Crystal record: K5AuCO (R3m)

K5AuCO was modelled from K5AuCS (R3m; itself made from K5CuSb2 by substitution) by replacing S by O.

We optimised the atoms and lattice with plane-wave PBE in VASP, keeping the symmetry. For comparison we relaxed it with the machine-learned potential SevenNet-0.

Computing times, on virtual CPUs of a shared server
Method | k-points | One run
PBE (VASP) | 8×8×8 | 2.8 min on 8 CPUs
SevenNet-0 | n/a | under 1 s on 1 CPU
One run is the wall time to compute the 8-atom cell from scratch, at fixed geometry with those k-points, plus any analysis of its bands, orbitals and charges, which differs between methods.

A machine-learned potential finds that this structure, once disturbed, distorts and gains at least 44 meV per atom. The density of states is a broadened average over interpolated bands, and can be 20% or more from the value at the Fermi level itself. The formation energy's elemental references include diamond-cubic C.

Formation energy (eV/atom): PBE gives 0.046, SevenNet-0 gives −0.021
Volume per atom (Å³): PBE gives 34.77, SevenNet-0 gives 36.06
Density of states at E_F (states/eV per atom): PBE gives 0.83

It has no band gap in PBE. In Quantum ESPRESSO, PBE gives a volume per atom of 33.99 Å³.

At 0 K, SevenNet-0 finds it unstable against strain. In PBE it is unstable against its elements.

The crystal is trigonal (R3m). Its primitive cell in POSCAR format:
K5AuCO
1.0
5.1284 0 0
-2.5642 -4.4413 0
0 2.9609 -12.2135
C O K Au
1 1 5 1
Direct
0.103 0.206 0.309
0.9913 0.9825 0.9738
0.4566 0.9133 0.3699
0.6238 0.2477 0.8715
0.3397 0.6793 0.019
0.7503 0.5005 0.2508
0.1862 0.3724 0.5586
0.0491 0.0982 0.1474